Relaxed structures: TiSi

Films of TiSi with (010) faces were cut to different thicknesses. Each has the bulk's composition, and bare surfaces. The in-plane lattice was held at the bulk's, and all atoms relaxed.

The (010) surface of TiSi (Cmmm), 6.3 Å film, relaxed in PBE:
6
Lattice="3.802 0 0 0 3.6436 0 0 0 17.2188" pbc="T T F"
Ti 0 1.822 6.521
Si 1.901 0 6.609
Ti 0 0 8.609
Si 1.901 1.822 8.609
Si 1.901 0 10.61
Ti 0 1.822 10.698
